Relaxed structures: Li2Ba2AsBi

The As and Bi atoms of Li2Ba2AsBi were arranged in different patterns on the sites that they share. All patterns used one cell of 24 atoms with 8 of these sites, and the atoms and the lattice relaxed.

Li2Ba2AsBi (Pmma), relaxed in HSE06 (VASP):
{"group": "Pmma", "cell": {"a": 9.098, "b": 4.796, "c": 8.323}, "sites": [["As", "2e", 0.25, 0, 0.333], ["Ba", "2a", 0, 0, 0], ["Ba", "2d", 0, 0.5, 0.5], ["Bi", "2f", 0.25, 0.5, 0.833], ["Li", "2e", 0.25, 0, 0.6457], ["Li", "2f", 0.25, 0.5, 0.1851]]}

Li2Ba2AsBi (Pmma), relaxed in PBEsol (VASP):
{"group": "Pmma", "cell": {"a": 8.893, "b": 4.775, "c": 8.286}, "sites": [["As", "2f", 0.25, 0.5, 0.3329], ["Ba", "2b", 0, 0.5, 0], ["Ba", "2c", 0, 0, 0.5], ["Bi", "2e", 0.25, 0, 0.8333], ["Li", "2e", 0.25, 0, 0.1844], ["Li", "2f", 0.25, 0.5, 0.6469]]}

Li2Ba2AsBi (Pmma), relaxed in r2SCAN (VASP):
{"group": "Pmma", "cell": {"a": 9.105, "b": 4.812, "c": 8.339}, "sites": [["As", "2f", 0.25, 0.5, 0.3323], ["Ba", "2b", 0, 0.5, 0], ["Ba", "2c", 0, 0, 0.5], ["Bi", "2e", 0.25, 0, 0.8322], ["Li", "2e", 0.25, 0, 0.1826], ["Li", "2f", 0.25, 0.5, 0.6447]]}

Li2Ba2AsBi (Ama2), relaxed in PBEsol (VASP):
{"group": "Ama2", "cell": {"a": 8.87, "b": 16.551, "c": 9.563}, "sites": [["As", "4b", 0.25, 0.1667, 0.1639], ["As", "4b", 0.25, 0.4173, 0.4171], ["Ba", "4a", 0, 0, 0.1587], ["Ba", "4a", 0, 0, 0.6761], ["Ba", "8c", 0.0006, 0.2532, 0.4182], ["Bi", "4b", 0.25, 0.1667, 0.6667], ["Bi", "4b", 0.25, 0.4167, 0.9174], ["Li", "4b", 0.25, 0.0802, 0.9296], ["Li", "4b", 0.25, 0.0876, 0.4012], ["Li", "4b", 0.25, 0.3288, 0.1768], ["Li", "4b", 0.25, 0.3383, 0.656]]}

Li2Ba2AsBi (Amm2), relaxed in PBEsol (VASP):
{"group": "Amm2", "cell": {"a": 8.87, "b": 9.562, "c": 16.558}, "sites": [["As", "2a", 0, 0, 0.6662], ["As", "2b", 0.5, 0, 0.9991], ["As", "4d", 0, 0.2489, 0.9171], ["Ba", "4c", 0.2418, 0, 0.3364], ["Ba", "4c", 0.2441, 0, 0.8363], ["Ba", "8f", 0.2442, 0.2493, 0.5805], ["Bi", "2a", 0, 0, 0.1666], ["Bi", "2b", 0.5, 0, 0.4994], ["Bi", "4e", 0.5, 0.2484, 0.2504], ["Li", "2a", 0, 0, 0.5016], ["Li", "2a", 0, 0, 0.9928], ["Li", "2b", 0.5, 0, 0.1572], ["Li", "2b", 0.5, 0, 0.6677], ["Li", "4d", 0, 0.2364, 0.753], ["Li", "4e", 0.5, 0.2356, 0.9205]]}

Li2Ba2AsBi (Amm2), relaxed in r2SCAN (VASP):
{"group": "Amm2", "cell": {"a": 9.091, "b": 9.629, "c": 16.676}, "sites": [["As", "2a", 0, 0, 0.6665], ["As", "2b", 0.5, 0, 0.999], ["As", "4d", 0, 0.2487, 0.9173], ["Ba", "4c", 0.2431, 0, 0.3362], ["Ba", "4c", 0.2441, 0, 0.8363], ["Ba", "8f", 0.244, 0.2489, 0.5809], ["Bi", "2a", 0, 0, 0.167], ["Bi", "2b", 0.5, 0, 0.4992], ["Bi", "4e", 0.5, 0.2492, 0.2502], ["Li", "2a", 0, 0, 0.5003], ["Li", "2a", 0, 0, 0.9934], ["Li", "2b", 0.5, 0, 0.1563], ["Li", "2b", 0.5, 0, 0.6667], ["Li", "4d", 0, 0.2366, 0.7537], ["Li", "4e", 0.5, 0.2335, 0.9204]]}
